Relaxed structures: Pb2CdSnTe4

In Pb2CdSnTe4, every Cd atom was replaced by Mg, Zn or Hg. Each began in the structure of Pb2CdSnTe4, and the atoms and the lattice relaxed within its symmetry.

Pb2MgSnTe4 (R3m), relaxed in r2SCAN (VASP):
{"group": "R3m", "cell": {"a": 4.49, "c": 44.213}, "sites": [["Mg", "3a", 0, 0, 0.6245], ["Pb", "3a", 0, 0, 0.1264], ["Pb", "3a", 0, 0, 0.372], ["Sn", "3a", 0, 0, 0.8784], ["Te", "3a", 0, 0, 0.254], ["Te", "3a", 0, 0, 0.5034], ["Te", "3a", 0, 0, 0.7485], ["Te", "3a", 0, 0, 0.9928]]}

Pb2ZnSnTe4 (R3m), unstable to distortion according to a learned potential, relaxed in r2SCAN (VASP):
{"group": "R3m", "cell": {"a": 4.426, "c": 46.77}, "sites": [["Pb", "3a", 0, 0, 0.1303], ["Pb", "3a", 0, 0, 0.3748], ["Sn", "3a", 0, 0, 0.8814], ["Te", "3a", 0, 0, 0.2491], ["Te", "3a", 0, 0, 0.5], ["Te", "3a", 0, 0, 0.7443], ["Te", "3a", 0, 0, 0.9858], ["Zn", "3a", 0, 0, 0.6344]]}

Pb2HgSnTe4 (R3m), unstable to distortion according to a learned potential, relaxed in r2SCAN (VASP):
{"group": "R3m", "cell": {"a": 4.537, "c": 43.97}, "sites": [["Hg", "3a", 0, 0, 0.6214], ["Pb", "3a", 0, 0, 0.1252], ["Pb", "3a", 0, 0, 0.3709], ["Sn", "3a", 0, 0, 0.8778], ["Te", "3a", 0, 0, 0.2525], ["Te", "3a", 0, 0, 0.5052], ["Te", "3a", 0, 0, 0.7507], ["Te", "3a", 0, 0, 0.9962]]}

Pb2MgSnTe4 (R3m), held on the lattice of Pb2CdSnTe4, relaxed in r2SCAN (VASP):
{"group": "R3m", "cell": {"a": 4.519, "c": 44.048}, "sites": [["Mg", "3a", 0, 0, 0.6246], ["Pb", "3a", 0, 0, 0.1264], ["Pb", "3a", 0, 0, 0.372], ["Sn", "3a", 0, 0, 0.8783], ["Te", "3a", 0, 0, 0.254], ["Te", "3a", 0, 0, 0.5034], ["Te", "3a", 0, 0, 0.7485], ["Te", "3a", 0, 0, 0.9928]]}
